Crystal record: Y4Zn3Sn (R-3m)

The starting structure is a calculated one from the Alexandria database (agm005924319).

How was it computed?
The DFT code relaxed the cell in r2SCAN, with the DFT code's soft PAW datasets, plane waves to 500 eV, Gaussian smearing of 0.1 eV. That geometry also served for the hybrid HSE06. A copy was also relaxed with PBEsol and the machine-learned potential PET-OMAD-S.

Computing times, on virtual CPUs of a shared AMD EPYC server
Method | k-points | One run
r2SCAN | 10×10×10 | 73 s on 2 CPUs
PBEsol | 10×10×10 | 88 s on 1 CPU
r2SCAN+rVV10 | 10×10×10 | 53 s on 1 CPU
HSE06 | 10×10×10 | 64 s on 16 CPUs
HSEsol | 10×10×10 | 48 s on 16 CPUs
PET-OMAD-S | n/a | under 1 s on 1 CPU
One run is the wall time to compute the 8-atom cell from scratch, at fixed geometry with those k-points, plus any analysis of its bands, orbitals and charges, which differs between methods.

HSE06 tends to make a metal's bands too wide and its moments too large, so a GGA is often nearer to measurement. The density of states is a broadened average over interpolated bands, and can be 20% or more from the value at the Fermi level itself.

Where are the atoms?
The crystal is trigonal (R-3m). Its primitive cell in extended XYZ format, in Å:
8
Lattice="-2.5479 4.4131 0 2.5479 4.4131 0 -2.5479 -1.471 -8.414" pbc="T T T"
Zn 0 0 0
Zn 0 2.942 -1.98
Zn -2.548 4.413 -6.434
Y 0 2.942 -5.359
Y -2.548 4.413 -3.055
Y -2.548 1.471 -7.446
Y 0 5.884 -0.968
Sn -2.548 1.471 -4.207

What does the calculation predict?
Formation energy (eV/atom): r2SCAN gives −0.508, PBEsol gives −0.476, PET-OMAD-S gives −0.483
Volume per atom (Å³): r2SCAN gives 23.65, PBEsol gives 22.80, PET-OMAD-S gives 22.75
Bulk modulus (GPa): PBEsol gives 68, PET-OMAD-S gives 62
Density of states at E_F (states/eV per atom): r2SCAN gives 0.64, HSE06 gives 0.50, PBEsol gives 0.76
Shear modulus (GPa): PBEsol gives 36, PET-OMAD-S gives 29
Debye temperature from elasticity (K): PBEsol gives 282, PET-OMAD-S gives 254

It has no band gap in r2SCAN, and the states at the Fermi level are mainly Y d. It has none in HSE06 or HSEsol either.

What is known of its stability?
At 0 K, PBEsol finds no imaginary vibration at the zone centre.